Relaxed structures: BeLa3CrS7

One point defect at a time was put into BeLa3CrS7: S vacancy (site 1 of 3); La vacancy. The perfect cell has 24 atoms. Its lattice was held, and the atoms relaxed.

BeLa3CrS7 (P63), spin-polarized, not the ground state, relaxed in r2SCAN (our DFT code):
{"group": "P6_3", "cell": {"a": 10.139, "c": 6.049}, "sites": [["Be", "2b", "1/3", "2/3", 0.099], ["Cr", "2a", 0, 0, 0.2086], ["La", "6c", 0.143, 0.752, 0.5128], ["S", "2b", "1/3", "2/3", 0.7506], ["S", "6c", 0.0799, 0.8646, 0.9545], ["S", "6c", 0.1112, 0.5208, 0.2269]]}

BeLa3CrS7 (P63), spin-polarized, not the ground state, relaxed in GAM (VASP):
{"group": "P6_3", "cell": {"a": 10.252, "c": 6.12}, "sites": [["Be", "2b", "1/3", "2/3", 0.3991], ["Cr", "2a", 0, 0, 0.2985], ["La", "6c", 0.1388, 0.3923, 0.9839], ["S", "2b", "1/3", "2/3", 0.7464], ["S", "6c", 0.0795, 0.2133, 0.5555], ["S", "6c", 0.115, 0.5954, 0.2656]]}

A neutral S vacancy (site 1 of 3) in BeLa3CrS7 (P63), 24-atom cell, spin-polarized, not the ground state, relaxed in r2SCAN (our DFT code):
{"group": "P3", "cell": {"a": 10.139, "c": 6.049}, "sites": [["Be", "1a", 0, 0, 0.6851], ["Be", "1c", "2/3", "1/3", 0.0843], ["Cr", "1b", "1/3", "2/3", 0.2204], ["Cr", "1b", "1/3", "2/3", 0.7102], ["La", "3d", 0.0873, 0.3086, 0.9858], ["La", "3d", 0.4708, 0.4194, 0.4971], ["S", "1c", "2/3", "1/3", 0.7365], ["S", "3d", 0.1059, 0.5905, 0.9613], ["S", "3d", 0.1845, 0.4372, 0.4649], ["S", "3d", 0.2188, 0.1477, 0.7376], ["S", "3d", 0.4436, 0.1858, 0.2189]]}

A neutral S vacancy (site 1 of 3) in BeLa3CrS7 (P63), 24-atom cell, spin-polarized, not the ground state, relaxed in PBEsol (our DFT code):
{"group": "P3", "cell": {"a": 9.973, "c": 5.942}, "sites": [["Be", "1a", 0, 0, 0.3212], ["Be", "1b", "1/3", "2/3", 0.9146], ["Cr", "1c", "2/3", "1/3", 0.2865], ["Cr", "1c", "2/3", "1/3", 0.7806], ["La", "3d", 0.0497, 0.5757, 0.5023], ["La", "3d", 0.3059, 0.0912, 0.0087], ["S", "1b", "1/3", "2/3", 0.2656], ["S", "3d", 0.0744, 0.8517, 0.2678], ["S", "3d", 0.1857, 0.4398, 0.7833], ["S", "3d", 0.4386, 0.1879, 0.5345], ["S", "3d", 0.5188, 0.4115, 0.0362]]}

A neutral S vacancy (site 1 of 3) in BeLa3CrS7 (P63), 24-atom cell, spin-polarized, not the ground state, relaxed in GAM (VASP):
{"group": "P3", "cell": {"a": 10.252, "c": 6.12}, "sites": [["Be", "1a", 0, 0, 0.3033], ["Be", "1b", "1/3", "2/3", 0.9138], ["Cr", "1c", "2/3", "1/3", 0.2983], ["Cr", "1c", "2/3", "1/3", 0.7835], ["La", "3d", 0.0539, 0.5859, 0.5015], ["La", "3d", 0.3109, 0.085, 0.0158], ["S", "1b", "1/3", "2/3", 0.2602], ["S", "3d", 0.0682, 0.8522, 0.2523], ["S", "3d", 0.1853, 0.4468, 0.7753], ["S", "3d", 0.438, 0.1846, 0.5434], ["S", "3d", 0.5159, 0.4081, 0.0477]]}

A neutral S vacancy (site 1 of 3) in BeLa3CrS7 (P63), 24-atom cell, spin-polarized, not the ground state, relaxed in r2SCAN+rVV10 (our DFT code):
{"group": "P3", "cell": {"a": 10.085, "c": 6.016}, "sites": [["Be", "1a", 0, 0, 0.6784], ["Be", "1b", "1/3", "2/3", 0.0834], ["Cr", "1c", "2/3", "1/3", 0.2223], ["Cr", "1c", "2/3", "1/3", 0.7135], ["La", "3d", 0.0508, 0.4727, 0.4971], ["La", "3d", 0.3066, 0.2173, 0.9885], ["S", "1b", "1/3", "2/3", 0.7355], ["S", "3d", 0.0737, 0.2204, 0.7326], ["S", "3d", 0.1865, 0.745, 0.2167], ["S", "3d", 0.4357, 0.2509, 0.4673], ["S", "3d", 0.5159, 0.1042, 0.9644]]}

A neutral La vacancy in BeLa3CrS7 (P63), 24-atom cell, spin-polarized, not the ground state, relaxed in r2SCAN (our DFT code):
23
Lattice="0 0 6.0486 10.1388 0 0 -5.0694 8.7805 0" pbc="T T T"
S 8.387 0.676 0.258
S 1.537 1.115 0.306
S 5.295 6.838 0.277
S 5 2.922 1.418
S 0.341 7.827 1.639
S -1.703 5.041 1.749
Cr 10.106 0.024 1.755
S 1.863 4.72 1.978
Be 0.126 5.874 2.474
La 6.97 1.407 2.866
La 2.669 2.03 2.936
La 5.42 5.362 2.882
S -0.23 1.826 3.291
S 3.511 7.67 3.328
S -3.329 7.984 3.309
S -0.065 5.926 4.533
S 4.755 0.947 4.618
S 6.848 3.691 4.608
S 3.424 4.21 4.614
Cr -0.026 0.068 4.813
Be 5.086 2.881 5.366
La 2.305 6.686 5.922
La -1.896 7.444 6.009

A neutral La vacancy in BeLa3CrS7 (P63), 24-atom cell, spin-polarized, not the ground state, relaxed in PBEsol (our DFT code) (doubtful):
23
Lattice="0 0 5.942 9.9725 0 0 -4.9863 8.6364 0" pbc="T T T"
S 5.212 6.744 0.249
S 8.224 0.707 0.252
S 1.509 1.12 0.296
S 4.93 2.847 1.452
S -1.807 4.974 1.642
S 0.31 7.709 1.638
Cr 9.94 0.014 1.657
S 1.805 4.609 1.81
Be 0.064 5.688 2.332
La 5.385 5.261 2.845
La 6.857 1.374 2.873
La 2.623 2.069 2.936
S -0.248 1.775 3.232
S -3.288 7.904 3.249
S 3.503 7.536 3.252
S -0.024 5.826 4.399
S 4.672 0.916 4.589
S 6.808 3.643 4.588
S 3.423 4.151 4.618
Cr -0.002 0.071 4.812
Be 5.004 2.876 5.289
La 2.255 6.558 5.821
La -1.852 7.268 5.869

A neutral La vacancy in BeLa3CrS7 (P63), 24-atom cell, spin-polarized, not the ground state, relaxed in GAM (VASP):
23
Lattice="0 0 6.1198 10.2521 0 0 -5.126 8.8786 0" pbc="T T T"
S 8.508 0.591 0.323
S 1.504 1.113 0.383
S 5.414 6.908 0.365
S 5.059 2.981 1.487
S -1.769 5.216 1.556
S 1.456 4.597 1.705
S 0.398 7.884 1.653
Cr 10.206 0.042 1.827
Be -0.014 5.89 2.412
La 6.961 1.336 2.943
La 2.669 2.188 2.993
La 5.71 5.387 2.985
S -0.272 1.81 3.384
S 3.606 7.722 3.426
S -3.353 8.144 3.422
S 0.057 6.26 4.448
S 3.614 4.271 4.647
S 4.735 1.02 4.689
S 6.975 3.593 4.654
Cr -0.035 0.094 4.916
Be 5.142 2.955 5.475
La 2.443 6.591 6.029
La -1.879 7.618 6.065
